Computed properties of La3Pd4Cu4 (Immm)

La3Pd4Cu4 was derived from La3Pd4Zn4 (Immm) by replacing Zn by Cu.

r2SCAN: meta-GGA DFT (our DFT code), gave the structure
HSE06: hybrid DFT (our DFT code), relaxed for itself
PBEsol: plane-wave DFT (our DFT code), relaxed for itself

Computing times, on virtual CPUs of a shared AMD EPYC server
Method | k-points | One run
r2SCAN (our DFT code) | 7×7×7 | 1.7 min on 1 CPU
PBEsol (our DFT code) | 7×7×7 | 77 s on 1 CPU
r2SCAN+D3(BJ)-ATM+SOC (our DFT code) | 7×7×7 | 87 s on 4 CPUs
OFR2 (VASP) | 7×7×7 | not given
HSE06 (our DFT code) | 7×7×7 | 56 s on 16 CPUs
One run is the wall time to compute the 11-atom cell from scratch, at fixed geometry with those k-points, plus any analysis of its bands, orbitals and charges, which differs between methods.

HSE06 tends to make a metal's bands too wide and its moments too large, so a GGA is often nearer to measurement. The density of states is a broadened average over interpolated bands, and can be 20% or more from the value at the Fermi level itself.

Formation energy (eV/atom): r2SCAN gives −0.528, HSE06 gives −0.620, PBEsol gives −0.474
Volume per atom (Å³): r2SCAN gives 19.49, HSE06 gives 19.86, PBEsol gives 18.83
Bulk modulus (GPa): r2SCAN gives 92, PBEsol gives 100
Density of states within 0.4 eV of E_F (states/eV per atom): r2SCAN gives 0.43, HSE06 gives 0.36, PBEsol gives 0.46
Shear modulus (GPa): r2SCAN gives 25, PBEsol gives 27
Debye temperature from elasticity (K): r2SCAN gives 216, PBEsol gives 222

It has no band gap in r2SCAN. It has none in HSE06 either.

At 0 K, PBEsol finds no imaginary vibration at the zone centre, though the machine-learned potential SevenNet-0 finds a vibration that is very soft or unstable.

The crystal is orthorhombic (Immm). Its primitive cell in extended XYZ format, in Å:
11
Lattice="-4.2475 0 0 0 7.0437 0 2.1238 -3.5219 -7.1642" pbc="T T T"
Cu -2.124 5.746 -2.464
Cu 0 -2.224 -4.7
Cu -2.124 1.298 -2.464
Cu 0 2.224 -4.7
Pd -2.124 4.898 0
Pd -2.124 2.146 0
Pd -2.124 3.522 -4.071
Pd 0 0 -3.093
La 0 0 0
La 0 3.522 -1.939
La -2.124 0 -5.225